Relaxed structures: Zr2CS

Films of Zr2CS with (11-20) faces were cut to different thicknesses. Each has the bulk's composition, and bare surfaces. The in-plane lattice was held at the bulk's, and all atoms relaxed.

Zr2CS (P63/mmc), relaxed in PBE (Quantum ESPRESSO):
{"group": "P6_3/mmc", "cell": {"a": 3.422, "c": 12.216}, "sites": [["C", "2a", 0, 0, 0], ["S", "2d", "1/3", "2/3", 0.75], ["Zr", "4f", "1/3", "2/3", 0.1005]]}

The (11-20) surface of Zr2CS (P63/mmc), 3.4 Å film, relaxed in PBE (Quantum ESPRESSO):
16
Lattice="12.2156 0 0 0 5.9274 0 0 0 14.7119" pbc="T T F"
S 3.054 0.317 5.902
S 9.162 5.61 5.902
C 0 2.964 6.82
C 6.108 2.964 6.82
Zr 7.592 1.371 7.159
Zr 10.731 1.371 7.159
Zr 1.484 4.556 7.159
Zr 4.624 4.556 7.159
Zr 1.484 1.592 7.553
Zr 4.624 1.592 7.553
Zr 7.592 4.335 7.553
Zr 10.731 4.335 7.553
C 0 0 7.891
C 6.108 0 7.891
S 9.162 2.646 8.81
S 3.054 3.281 8.81

The (11-20) surface of Zr2CS (P63/mmc), 5.1 Å film, relaxed in PBE (Quantum ESPRESSO):
24
Lattice="12.2156 0 0 0 5.9274 0 0 0 16.4239" pbc="T T F"
S 3.054 0.765 6.252
S 9.162 5.163 6.252
C 0 2.964 6.636
C 6.108 2.964 6.636
Zr 7.307 1.119 6.657
Zr 11.017 1.119 6.657
Zr 1.199 4.808 6.657
Zr 4.909 4.808 6.657
C 0 0 8.212
C 6.108 0 8.212
Zr 1.315 1.924 8.212
Zr 4.792 1.924 8.212
S 9.162 2.005 8.212
S 3.054 3.923 8.212
Zr 7.423 4.003 8.212
Zr 10.9 4.003 8.212
Zr 7.307 1.119 9.767
Zr 11.017 1.119 9.767
C 0 2.964 9.788
C 6.108 2.964 9.788
Zr 1.199 4.808 9.767
Zr 4.909 4.808 9.767
S 3.054 0.765 10.172
S 9.162 5.163 10.172

The (11-20) surface of Zr2CS (P63/mmc), 6.8 Å film, relaxed in PBE (Quantum ESPRESSO):
32
Lattice="12.2156 0 0 0 5.9274 0 0 0 18.1358" pbc="T T F"
S 3.054 0.78 6.288
S 9.162 5.148 6.288
Zr 7.328 1.117 6.685
Zr 10.995 1.117 6.685
C 0 2.964 6.65
C 6.108 2.964 6.65
Zr 1.221 4.811 6.685
Zr 4.887 4.811 6.685
C 0 0 8.191
C 6.108 0 8.191
Zr 1.273 1.94 8.197
Zr 4.834 1.94 8.197
S 9.162 2.012 8.196
S 3.054 3.915 8.196
Zr 7.381 3.987 8.197
Zr 10.942 3.987 8.197
S 3.054 0.952 9.94
Zr 7.381 1.024 9.939
Zr 10.942 1.024 9.939
C 0 2.964 9.945
C 6.108 2.964 9.945
Zr 1.273 4.904 9.939
Zr 4.834 4.904 9.939
S 9.162 4.976 9.94
C 0 0 11.486
C 6.108 0 11.486
Zr 1.221 1.847 11.45
Zr 4.887 1.847 11.45
Zr 7.328 4.081 11.45
Zr 10.995 4.081 11.45
S 9.162 2.184 11.848
S 3.054 3.743 11.848

The (11-20) surface of Zr2CS (P63/mmc), 8.6 Å film, relaxed in PBE (Quantum ESPRESSO):
40
Lattice="12.2156 0 0 0 5.9274 0 0 0 19.8477" pbc="T T F"
S 3.054 0.797 6.287
S 9.162 5.131 6.287
Zr 7.33 1.107 6.682
Zr 10.993 1.107 6.682
C 0 2.964 6.666
C 6.108 2.964 6.666
Zr 1.222 4.821 6.682
Zr 4.885 4.821 6.682
C 0 0 8.189
C 6.108 0 8.189
Zr 1.281 1.941 8.175
Zr 4.827 1.941 8.175
S 9.162 1.994 8.198
S 3.054 3.933 8.198
Zr 7.389 3.986 8.175
Zr 10.935 3.986 8.175
S 3.054 0.949 9.924
Zr 7.326 1.017 9.924
Zr 10.997 1.017 9.924
C 0 2.964 9.924
C 6.108 2.964 9.924
Zr 1.218 4.91 9.924
Zr 4.889 4.91 9.924
S 9.162 4.978 9.924
C 0 0 11.659
C 6.108 0 11.659
Zr 1.281 1.941 11.673
Zr 4.827 1.941 11.673
S 9.162 1.994 11.65
S 3.054 3.933 11.65
Zr 7.389 3.986 11.673
Zr 10.935 3.986 11.673
Zr 7.33 1.107 13.166
Zr 10.993 1.107 13.166
C 0 2.964 13.182
C 6.108 2.964 13.182
Zr 1.222 4.821 13.166
Zr 4.885 4.821 13.166
S 3.054 0.797 13.56
S 9.162 5.131 13.56
